Crystal record: NbCrPt6 (P-6m2)

This crystal was modelled from MoPt3 (Pmmn) by relaxing it anew from a structure of space group P63/mmc, then replacing 50% of the Mo by Cr in an ordered pattern, then replacing Mo by Nb.

The geometry is from r2SCAN (our DFT code, 500 eV cutoff) under symmetry constraints. Values from the hybrid HSE06 (our DFT code) and PBEsol (our DFT code) follow a separate relaxation.

Computing times, on virtual CPUs of a shared AMD EPYC server
Method | k-points | One run
r2SCAN (our DFT code) | 8×8×8 | 2.4 min on 1 CPU
PBEsol (our DFT code) | 8×8×8 | 77 s on 1 CPU
r2SCAN (our DFT code, second run) | 8×8×8 | 79 s on 1 CPU
HSE06 (our DFT code) | 7×7×7 | 1.7 min on 12 CPUs
HISS (our DFT code) | 7×7×7 | 3.5 min on 12 CPUs
PBEsol+DMFT (w2dynamics) | 10×10×10 | not given
One run is the wall time to compute the 8-atom cell from scratch, at fixed geometry with those k-points, plus any analysis of its bands, orbitals and charges, which differs between methods. DMFT's k-points and times are for primitive cells, which can have fewer atoms, and one run covers its bands and all the iterations of its loop.

r2SCAN tends to overstate a metal's moments. HSE06 tends to make a metal's bands too wide and its moments too large, so a GGA is often nearer to measurement. The density of states is a broadened average over interpolated bands, and can be 20% or more from the value at the Fermi level itself. Bulk NbCrPt6 was computed with parallel spins. At its relaxed geometry under PBEsol, the lower of two antiparallel starts ends about 20 meV per magnetic atom higher, and no other order was tried.

The crystal is hexagonal (P-6m2). Its primitive cell in POSCAR format:
NbCrPt6
1.0
5.5675 0 0
-2.7837 4.8216 0
0 0 4.5602
Cr Nb Pt
1 1 6
Direct
0.3333 0.6667 0.25
0.6667 0.3333 0.75
0.8331 0.6663 0.25
0.167 0.334 0.75
0.167 0.833 0.75
0.8331 0.1669 0.25
0.3337 0.1669 0.25
0.666 0.833 0.75

Property | Method and value
Formation energy (eV/atom) | r2SCAN gives −0.494, HSE06 gives −0.559, PBEsol gives −0.423
Spin moment per atom (μB) | r2SCAN gives 0.43, HSE06 gives 0.41, PBEsol gives 0.37
Volume per atom (Å³) | r2SCAN gives 15.30, HSE06 gives 15.26, PBEsol gives 14.96
Bulk modulus (GPa) | r2SCAN gives 252, PBEsol gives 268
Density of states at E_F (states/eV per atom) | r2SCAN gives 0.85, HSE06 gives 0.47, PBEsol gives 0.90

It has no band gap in r2SCAN, and the states at the Fermi level are mainly Pt d and Cr d. It has none in HSE06 or HISS either. In Quantum ESPRESSO, PBEsol converged to another spin state. Dynamical mean-field theory (PBEsol+DMFT in w2dynamics; U = 4.5 eV and J = 0.7 eV on Cr d; U = 3 eV and J = 0.48 eV on Nb d) describes the paramagnet at 600 K. Such results depend on U and J. The paramagnet is a metal whose carriers scatter off the localised d electrons of Cr, so no mass enhancement is given. It has unscreened d moments of up to 3.7 μB.

At 0 K, PBEsol finds no imaginary vibration at the zone centre.